Relaxed structures: TiVRhGa

Films of TiVRhGa with (110) faces were cut to different thicknesses. Each has the bulk's composition, and bare surfaces. The in-plane lattice was held at the bulk's, and all atoms relaxed.

TiVRhGa (F-43m), spin-polarized, relaxed in r2SCAN+D3(BJ)-ATM:
{"group": "F-43m", "cell": {"a": 6.114}, "sites": [["Ga", "4b", 0, 0, 0.5], ["Rh", "4d", 0.25, 0.25, 0.75], ["Ti", "4a", 0, 0, 0], ["V", "4c", 0.25, 0.25, 0.25]]}

The (110) surface of TiVRhGa (F-43m), 4.3 Å film, spin-polarized, relaxed in r2SCAN:
8
Lattice="6.1321 0 0 0 4.336 0 0 0 15.1522" pbc="T T F"
V 4.677 0 6.41
Ga 0.097 2.168 6.44
Ti 2.992 2.168 6.564
Rh 1.431 0 6.743
Rh 4.497 2.168 8.409
Ti 6.058 0 8.588
Ga 3.163 0 8.712
V 1.611 2.168 8.742

The (110) surface of TiVRhGa (F-43m), 4.3 Å film, spin-polarized, relaxed in PBEsol:
8
Lattice="6.0871 0 0 0 4.3042 0 0 0 15.1522" pbc="T T F"
Ga 0.087 2.152 6.396
V 4.668 0 6.488
Ti 2.945 2.152 6.542
Rh 1.43 0 6.752
Rh 4.474 2.152 8.4
Ti 5.989 0 8.611
V 1.625 2.152 8.664
Ga 3.131 0 8.756

The (110) surface of TiVRhGa (F-43m), 4.3 Å film, spin-polarized, relaxed in r2SCAN+D3(BJ)-ATM:
8
Lattice="6.1141 0 0 0 4.3233 0 0 0 15.1522" pbc="T T F"
V 4.661 0 6.412
Ga 0.094 2.162 6.435
Ti 2.986 2.162 6.563
Rh 1.43 0 6.738
Rh 4.487 2.162 8.414
Ti 6.043 0 8.59
Ga 3.151 0 8.717
V 1.604 2.162 8.74

The (110) surface of TiVRhGa (F-43m), 6.5 Å film, spin-polarized, relaxed in r2SCAN:
12
Lattice="6.1321 0 0 0 4.336 0 0 0 17.3043" pbc="T T F"
V 4.676 0 6.421
Ga 0.032 2.168 6.384
Ti 3.02 2.168 6.562
Rh 1.485 0 6.681
Ga 3.131 0 8.652
Ti 6.102 0 8.652
V 1.507 2.168 8.652
Rh 4.558 2.168 8.652
Rh 1.485 0 10.623
Ti 3.02 2.168 10.742
V 4.676 0 10.883
Ga 0.032 2.168 10.92

The (110) surface of TiVRhGa (F-43m), 6.5 Å film, spin-polarized, relaxed in PBEsol:
12
Lattice="6.0871 0 0 0 4.3042 0 0 0 17.3043" pbc="T T F"
Ga 0.042 2.152 6.383
V 4.654 0 6.465
Ti 2.987 2.152 6.6
Rh 1.47 0 6.703
Ga 3.11 0 8.652
Ti 6.022 0 8.652
V 1.502 2.152 8.652
Rh 4.538 2.152 8.652
Rh 1.47 0 10.601
Ti 2.987 2.152 10.705
V 4.654 0 10.84
Ga 0.042 2.152 10.921

The (110) surface of TiVRhGa (F-43m), 6.5 Å film, spin-polarized, relaxed in r2SCAN+D3(BJ)-ATM:
12
Lattice="6.1141 0 0 0 4.3233 0 0 0 17.3043" pbc="T T F"
V 4.661 0 6.425
Ga 0.031 2.162 6.386
Ti 3.012 2.162 6.564
Rh 1.482 0 6.682
Ga 3.122 0 8.652
Ti 6.083 0 8.652
V 1.502 2.162 8.652
Rh 4.547 2.162 8.652
Rh 1.482 0 10.623
Ti 3.012 2.162 10.74
V 4.661 0 10.879
Ga 0.031 2.162 10.918

The (110) surface of TiVRhGa (F-43m), 8.6 Å film, spin-polarized, relaxed in r2SCAN:
16
Lattice="6.1321 0 0 0 4.336 0 0 0 19.4565" pbc="T T F"
V 4.69 0 6.421
Ga 0.036 2.168 6.365
Ti 3.028 2.168 6.55
Rh 1.473 0 6.677
Ga 3.101 0 8.625
V 1.51 2.168 8.627
Rh 4.58 2.168 8.634
Ti 6.111 0 8.656
Rh 1.514 0 10.822
V 4.576 0 10.829
Ga 0.034 2.168 10.832
Ti 3.045 2.168 10.801
Rh 4.539 2.168 12.78
Ti 6.094 0 12.907
V 1.624 2.168 13.036
Ga 3.102 0 13.092

The (110) surface of TiVRhGa (F-43m), 8.6 Å film, spin-polarized, relaxed in PBEsol:
16
Lattice="6.0871 0 0 0 4.3042 0 0 0 19.4565" pbc="T T F"
Ga 0.039 2.152 6.353
V 4.675 0 6.482
Ti 3.006 2.152 6.577
Rh 1.451 0 6.704
V 1.499 2.152 8.606
Rh 4.55 2.152 8.643
Ga 3.078 0 8.652
Ti 6.05 0 8.695
Rh 1.506 0 10.814
Ga 0.035 2.152 10.804
Ti 3.006 2.152 10.761
V 4.543 0 10.851
Rh 4.494 2.152 12.753
Ti 6.05 0 12.879
V 1.632 2.152 12.974
Ga 3.083 0 13.104

The (110) surface of TiVRhGa (F-43m), 8.6 Å film, spin-polarized, relaxed in r2SCAN+D3(BJ)-ATM:
16
Lattice="6.1141 0 0 0 4.3233 0 0 0 19.4565" pbc="T T F"
V 4.674 0 6.428
Ga 0.035 2.162 6.37
Ti 3.019 2.162 6.554
Rh 1.47 0 6.68
Ga 3.091 0 8.628
V 1.506 2.162 8.63
Rh 4.568 2.162 8.639
Ti 6.093 0 8.66
Rh 1.511 0 10.818
V 4.563 0 10.826
Ga 0.034 2.162 10.828
Ti 3.036 2.162 10.797
Rh 4.527 2.162 12.776
Ti 6.077 0 12.903
V 1.617 2.162 13.028
Ga 3.092 0 13.087

The (110) surface of TiVRhGa (F-43m), 10.8 Å film, spin-polarized, relaxed in r2SCAN:
20
Lattice="6.1321 0 0 0 4.336 0 0 0 21.6086" pbc="T T F"
V 4.691 0 6.413
Ga 0.036 2.168 6.363
Ti 3.028 2.168 6.536
Rh 1.477 0 6.665
Ga 3.102 0 8.616
Ti 6.118 0 8.641
V 1.52 2.168 8.626
Rh 4.577 2.168 8.632
Rh 1.533 0 10.804
V 4.581 0 10.804
Ti 3.047 2.168 10.804
Ga 6.126 2.168 10.804
Ga 3.102 0 12.993
Ti 6.118 0 12.968
V 1.52 2.168 12.983
Rh 4.577 2.168 12.977
Rh 1.477 0 14.944
Ti 3.028 2.168 15.072
V 4.691 0 15.195
Ga 0.036 2.168 15.246

The (110) surface of TiVRhGa (F-43m), 10.8 Å film, spin-polarized, relaxed in PBEsol:
20
Lattice="6.0871 0 0 0 4.3042 0 0 0 21.6086" pbc="T T F"
Ga 0.041 2.152 6.365
V 4.677 0 6.474
Ti 3.008 2.152 6.582
Rh 1.455 0 6.694
Ga 3.075 0 8.641
V 1.507 2.152 8.625
Ti 6.058 0 8.676
Rh 4.548 2.152 8.651
Rh 1.523 0 10.804
V 4.546 0 10.804
Ga 0.002 2.152 10.804
Ti 3.02 2.152 10.804
Ti 6.058 0 12.933
Ga 3.075 0 12.968
V 1.507 2.152 12.983
Rh 4.548 2.152 12.957
Rh 1.455 0 14.914
Ti 3.008 2.152 15.026
V 4.677 0 15.135
Ga 0.041 2.152 15.244

The (110) surface of TiVRhGa (F-43m), 10.8 Å film, spin-polarized, relaxed in r2SCAN+D3(BJ)-ATM:
20
Lattice="6.1141 0 0 0 4.3233 0 0 0 21.6086" pbc="T T F"
V 4.675 0 6.423
Ga 0.035 2.162 6.371
Ti 3.019 2.162 6.543
Rh 1.474 0 6.671
Ga 3.092 0 8.623
Ti 6.1 0 8.647
V 1.516 2.162 8.632
Rh 4.565 2.162 8.639
Rh 1.529 0 10.804
V 4.568 0 10.804
Ti 3.039 2.162 10.804
Ga 6.108 2.162 10.804
Ga 3.092 0 12.986
Ti 6.1 0 12.961
V 1.516 2.162 12.977
Rh 4.565 2.162 12.97
Rh 1.474 0 14.937
Ti 3.019 2.162 15.066
V 4.675 0 15.185
Ga 0.035 2.162 15.238
